Relaxed structures: Ru

The crystal structure of Ru at 4 GPa was changed from hcp to bcc or fcc. The composition was held, and the atoms and the lattice relaxed at 4 GPa within each structure's symmetry.

Ru (Im-3m), at 4 GPa, relaxed in PBEsol (VASP):
{"group": "Im-3m", "cell": {"a": 3.005}, "sites": [["Ru", "2a", 0, 0, 0]]}

Ru (Fm-3m), at 4 GPa, relaxed in PBEsol (VASP):
{"group": "Fm-3m", "cell": {"a": 3.754}, "sites": [["Ru", "4a", 0, 0, 0]]}
